Relaxed structures: Mg4SnTe5

In Mg4SnTe5, every Te atom was replaced by S or Se. Each began in the structure of Mg4SnTe5, and the atoms and the lattice relaxed within its symmetry.

Mg4SnTe5 (Immm), relaxed in MS1 (VASP):
{"group": "Immm", "cell": {"a": 4.251, "b": 6.074, "c": 21.323}, "sites": [["Mg", "4j", 0, 0.5, 0.1004], ["Mg", "4j", 0, 0.5, 0.2959], ["Sn", "2b", 0, 0.5, 0.5], ["Te", "2c", 0, 0, 0.5], ["Te", "4i", 0, 0, 0.1076], ["Te", "4i", 0, 0, 0.3012]]}

Mg4SnTe5 (Immm), relaxed in optB88-vdW (SIESTA):
{"group": "Immm", "cell": {"a": 4.306, "b": 6.152, "c": 21.603}, "sites": [["Mg", "4j", 0, 0.5, 0.1006], ["Mg", "4j", 0, 0.5, 0.2956], ["Sn", "2b", 0, 0.5, 0.5], ["Te", "2c", 0, 0, 0.5], ["Te", "4i", 0, 0, 0.1086], ["Te", "4i", 0, 0, 0.3012]]}

Mg4SnS5 (Immm), relaxed in PBEsol (our DFT code):
{"group": "Immm", "cell": {"a": 3.72, "b": 5.384, "c": 18.848}, "sites": [["Mg", "4j", 0, 0.5, 0.103], ["Mg", "4j", 0, 0.5, 0.2948], ["S", "2c", 0, 0, 0.5], ["S", "4i", 0, 0, 0.1119], ["S", "4i", 0, 0, 0.3012], ["Sn", "2b", 0, 0.5, 0.5]]}

Mg4SnS5 (Immm), relaxed in MS1 (VASP):
{"group": "Immm", "cell": {"a": 3.74, "b": 5.424, "c": 18.956}, "sites": [["Mg", "4j", 0, 0.5, 0.1035], ["Mg", "4j", 0, 0.5, 0.2948], ["S", "2c", 0, 0, 0.5], ["S", "4i", 0, 0, 0.1128], ["S", "4i", 0, 0, 0.3012], ["Sn", "2b", 0, 0.5, 0.5]]}

Mg4SnS5 (Immm), relaxed in HSE06 (our DFT code):
{"group": "Immm", "cell": {"a": 3.732, "b": 5.417, "c": 18.926}, "sites": [["Mg", "4j", 0, 0.5, 0.1037], ["Mg", "4j", 0, 0.5, 0.2948], ["S", "2c", 0, 0, 0.5], ["S", "4i", 0, 0, 0.1125], ["S", "4i", 0, 0, 0.3012], ["Sn", "2b", 0, 0.5, 0.5]]}

Mg4SnS5 (Immm), relaxed in optB88-vdW (SIESTA):
{"group": "Immm", "cell": {"a": 3.782, "b": 5.477, "c": 19.154}, "sites": [["Mg", "4j", 0, 0.5, 0.1034], ["Mg", "4j", 0, 0.5, 0.2945], ["S", "2c", 0, 0, 0.5], ["S", "4i", 0, 0, 0.1131], ["S", "4i", 0, 0, 0.3013], ["Sn", "2b", 0, 0.5, 0.5]]}

Mg4SnSe5 (Immm), relaxed in PBEsol (our DFT code):
{"group": "Immm", "cell": {"a": 3.909, "b": 5.635, "c": 19.706}, "sites": [["Mg", "4j", 0, 0.5, 0.1019], ["Mg", "4j", 0, 0.5, 0.295], ["Se", "2c", 0, 0, 0.5], ["Se", "4i", 0, 0, 0.1105], ["Se", "4i", 0, 0, 0.3013], ["Sn", "2b", 0, 0.5, 0.5]]}

Mg4SnSe5 (Immm), relaxed in MS1 (VASP):
{"group": "Immm", "cell": {"a": 3.928, "b": 5.677, "c": 19.832}, "sites": [["Mg", "4j", 0, 0.5, 0.1023], ["Mg", "4j", 0, 0.5, 0.2951], ["Se", "2c", 0, 0, 0.5], ["Se", "4i", 0, 0, 0.1111], ["Se", "4i", 0, 0, 0.3013], ["Sn", "2b", 0, 0.5, 0.5]]}

Mg4SnSe5 (Immm), relaxed in HSE06 (our DFT code):
{"group": "Immm", "cell": {"a": 3.923, "b": 5.663, "c": 19.795}, "sites": [["Mg", "4j", 0, 0.5, 0.1026], ["Mg", "4j", 0, 0.5, 0.2951], ["Se", "2c", 0, 0, 0.5], ["Se", "4i", 0, 0, 0.111], ["Se", "4i", 0, 0, 0.3012], ["Sn", "2b", 0, 0.5, 0.5]]}

Mg4SnSe5 (Immm), relaxed in optB88-vdW (SIESTA):
{"group": "Immm", "cell": {"a": 3.979, "b": 5.744, "c": 20.079}, "sites": [["Mg", "4j", 0, 0.5, 0.1025], ["Mg", "4j", 0, 0.5, 0.295], ["Se", "2c", 0, 0, 0.5], ["Se", "4i", 0, 0, 0.1118], ["Se", "4i", 0, 0, 0.3013], ["Sn", "2b", 0, 0.5, 0.5]]}
